Relaxed structures: CsKBiF6

In CsKBiF6, every Bi atom was replaced by P, As or Sb. Each began in the structure of CsKBiF6, and the atoms and the lattice relaxed within its symmetry.

CsKBiF6 (P3m1), relaxed in PBEsol (our DFT code):
{"group": "P3m1", "cell": {"a": 6.348, "c": 4.786}, "sites": [["Bi", "1a", 0, 0, 0.9799], ["Cs", "1c", "2/3", "1/3", 0.7115], ["F", "3d", 0.173, 0.3459, 0.768], ["F", "3d", 0.3168, 0.1584, 0.235], ["K", "1b", "1/3", "2/3", 0.2994]]}

CsKBiF6 (P3m1), relaxed in LDA (VASP) (doubtful: it relaxed to a cell whose proportions differ from the given one's by over 8%):
{"group": "P3m1", "cell": {"a": 6.305, "c": 4.303}, "sites": [["Bi", "1a", 0, 0, 0.9368], ["Cs", "1c", "2/3", "1/3", 0.7254], ["F", "3d", 0.1859, 0.3717, 0.7688], ["F", "3d", 0.2994, 0.1497, 0.2516], ["K", "1b", "1/3", "2/3", 0.2765]]}

CsKBiF6 (P3m1), relaxed in MS-PBEl (VASP):
{"group": "P3m1", "cell": {"a": 6.533, "c": 5.075}, "sites": [["Bi", "1a", 0, 0, 0.9886], ["Cs", "1c", "2/3", "1/3", 0.7051], ["F", "3d", 0.1646, 0.3293, 0.7675], ["F", "3d", 0.316, 0.158, 0.2249], ["K", "1b", "1/3", "2/3", 0.3291]]}

CsKPF6 (P3m1), unstable to distortion according to a learned potential, relaxed in LDA (VASP) (doubtful: it relaxed to a cell whose proportions differ from the given one's by over 8%):
{"group": "P3m1", "cell": {"a": 5.814, "c": 4.55}, "sites": [["Cs", "1c", "2/3", "1/3", 0.6959], ["F", "3d", 0.1627, 0.3254, 0.7939], ["F", "3d", 0.2739, 0.1369, 0.216], ["K", "1b", "1/3", "2/3", 0.2772], ["P", "1a", 0, 0, 0.9973]]}

CsKPF6 (P3m1), unstable to distortion according to a learned potential, relaxed in r2SCAN (our DFT code) (doubtful: it relaxed to a cell whose proportions differ from the given one's by over 8%):
{"group": "P3m1", "cell": {"a": 5.998, "c": 4.706}, "sites": [["Cs", "1c", "2/3", "1/3", 0.6961], ["F", "3d", 0.1614, 0.3227, 0.8023], ["F", "3d", 0.2633, 0.1317, 0.2096], ["K", "1b", "1/3", "2/3", 0.2661], ["P", "1a", 0, 0, 0.002]]}

CsKPF6 (P3m1), unstable to distortion according to a learned potential, relaxed in MS-PBEl (VASP):
{"group": "P3m1", "cell": {"a": 6.03, "c": 5.708}, "sites": [["Cs", "1c", "2/3", "1/3", 0.6664], ["F", "3d", 0.1457, 0.2914, 0.8417], ["F", "3d", 0.2789, 0.1394, 0.2028], ["K", "1b", "1/3", "2/3", 0.1768], ["P", "1a", 0, 0, 0.0234]]}

CsKPF6 (P3m1), unstable to distortion according to a learned potential, relaxed in HSE06 (our DFT code):
{"group": "P3m1", "cell": {"a": 5.945, "c": 5.727}, "sites": [["Cs", "1c", "2/3", "1/3", 0.6628], ["F", "3d", 0.1435, 0.2869, 0.848], ["F", "3d", 0.2761, 0.1381, 0.1992], ["K", "1b", "1/3", "2/3", 0.1708], ["P", "1a", 0, 0, 0.025]]}

CsKAsF6 (P3m1), unstable to distortion according to a learned potential, relaxed in LDA (VASP) (doubtful: it relaxed to a cell whose proportions differ from the given one's by over 8%):
{"group": "P3m1", "cell": {"a": 5.863, "c": 4.675}, "sites": [["As", "1a", 0, 0, 0.9942], ["Cs", "1c", "2/3", "1/3", 0.7022], ["F", "3d", 0.1626, 0.3251, 0.7834], ["F", "3d", 0.3011, 0.1505, 0.2251], ["K", "1b", "1/3", "2/3", 0.2779]]}

CsKAsF6 (P3m1), unstable to distortion according to a learned potential, relaxed in r2SCAN (our DFT code):
{"group": "P3m1", "cell": {"a": 6.004, "c": 5.01}, "sites": [["As", "1a", 0, 0, 0.0058], ["Cs", "1c", "2/3", "1/3", 0.6919], ["F", "3d", 0.1566, 0.3132, 0.802], ["F", "3d", 0.2959, 0.148, 0.2202], ["K", "1b", "1/3", "2/3", 0.2358]]}

CsKAsF6 (P3m1), unstable to distortion according to a learned potential, relaxed in MS-PBEl (VASP):
{"group": "P3m1", "cell": {"a": 6.133, "c": 5.689}, "sites": [["As", "1a", 0, 0, 0.0224], ["Cs", "1c", "2/3", "1/3", 0.6647], ["F", "3d", 0.1502, 0.3004, 0.8315], ["F", "3d", 0.2976, 0.1488, 0.2131], ["K", "1b", "1/3", "2/3", 0.1791]]}

CsKAsF6 (P3m1), unstable to distortion according to a learned potential, relaxed in HSE06 (our DFT code):
{"group": "P3m1", "cell": {"a": 6.021, "c": 5.577}, "sites": [["As", "1a", 0, 0, 0.0225], ["Cs", "1c", "2/3", "1/3", 0.663], ["F", "3d", 0.1505, 0.301, 0.8317], ["F", "3d", 0.2974, 0.1487, 0.2136], ["K", "1b", "1/3", "2/3", 0.1785]]}

CsKSbF6 (P3m1), unstable to distortion according to a learned potential, relaxed in LDA (VASP):
{"group": "P3m1", "cell": {"a": 6.142, "c": 4.426}, "sites": [["Cs", "1c", "2/3", "1/3", 0.7124], ["F", "3d", 0.1788, 0.3576, 0.7781], ["F", "3d", 0.2948, 0.1474, 0.2368], ["K", "1b", "1/3", "2/3", 0.2853], ["Sb", "1a", 0, 0, 0.9579]]}

CsKSbF6 (P3m1), unstable to distortion according to a learned potential, relaxed in r2SCAN (our DFT code):
{"group": "P3m1", "cell": {"a": 6.312, "c": 4.605}, "sites": [["Cs", "1c", "2/3", "1/3", 0.7069], ["F", "3d", 0.1747, 0.3495, 0.7843], ["F", "3d", 0.2885, 0.1442, 0.2297], ["K", "1b", "1/3", "2/3", 0.2875], ["Sb", "1a", 0, 0, 0.9637]]}

CsKSbF6 (P3m1), unstable to distortion according to a learned potential, relaxed in MS-PBEl (VASP) (doubtful: it relaxed to a cell whose proportions differ from the given one's by over 8%):
{"group": "P3m1", "cell": {"a": 6.391, "c": 5.458}, "sites": [["Cs", "1c", "2/3", "1/3", 0.6731], ["F", "3d", 0.1587, 0.3175, 0.8144], ["F", "3d", 0.3043, 0.1521, 0.226], ["K", "1b", "1/3", "2/3", 0.1916], ["Sb", "1a", 0, 0, 0.0141]]}

CsKSbF6 (P3m1), unstable to distortion according to a learned potential, relaxed in HSE06 (our DFT code):
{"group": "P3m1", "cell": {"a": 6.356, "c": 4.82}, "sites": [["Cs", "1c", "2/3", "1/3", 0.7002], ["F", "3d", 0.1678, 0.3356, 0.7865], ["F", "3d", 0.2918, 0.1459, 0.2258], ["K", "1b", "1/3", "2/3", 0.2843], ["Sb", "1a", 0, 0, 0.9787]]}

CsKSbF6 (P3m1), held on the lattice of CsKBiF6, relaxed in PBEsol (our DFT code):
{"group": "P3m1", "cell": {"a": 6.348, "c": 4.786}, "sites": [["Cs", "1c", "2/3", "1/3", 0.7068], ["F", "3d", 0.1676, 0.3352, 0.7813], ["F", "3d", 0.2984, 0.1492, 0.2286], ["K", "1b", "1/3", "2/3", 0.2822], ["Sb", "1a", 0, 0, 0.9813]]}

CsKSbF6 (P3m1), held on the lattice of CsKBiF6, relaxed in LDA (VASP) (doubtful: it relaxed to a cell whose proportions differ from the given one's by over 8%):
{"group": "P3m1", "cell": {"a": 6.305, "c": 4.303}, "sites": [["Cs", "1c", "2/3", "1/3", 0.7158], ["F", "3d", 0.1767, 0.3535, 0.7778], ["F", "3d", 0.2869, 0.1435, 0.2388], ["K", "1b", "1/3", "2/3", 0.283], ["Sb", "1a", 0, 0, 0.9515]]}

CsKSbF6 (P3m1), held on the lattice of CsKBiF6, relaxed in r2SCAN (our DFT code):
{"group": "P3m1", "cell": {"a": 6.4, "c": 4.64}, "sites": [["Cs", "1c", "2/3", "1/3", 0.7063], ["F", "3d", 0.1723, 0.3446, 0.7856], ["F", "3d", 0.2859, 0.143, 0.2284], ["K", "1b", "1/3", "2/3", 0.2857], ["Sb", "1a", 0, 0, 0.966]]}

CsKSbF6 (P3m1), held on the lattice of CsKBiF6, relaxed in MS-PBEl (VASP):
{"group": "P3m1", "cell": {"a": 6.533, "c": 5.074}, "sites": [["Cs", "1c", "2/3", "1/3", 0.6933], ["F", "3d", 0.1613, 0.3225, 0.799], ["F", "3d", 0.2938, 0.1469, 0.228], ["K", "1b", "1/3", "2/3", 0.2287], ["Sb", "1a", 0, 0, 0.997]]}

CsKSbF6 (P3m1), held on the lattice of CsKBiF6, relaxed in HSE06 (our DFT code):
{"group": "P3m1", "cell": {"a": 6.424, "c": 4.95}, "sites": [["Cs", "1c", "2/3", "1/3", 0.6937], ["F", "3d", 0.1641, 0.3282, 0.7977], ["F", "3d", 0.2922, 0.1461, 0.2285], ["K", "1b", "1/3", "2/3", 0.2366], ["Sb", "1a", 0, 0, 0.9913]]}
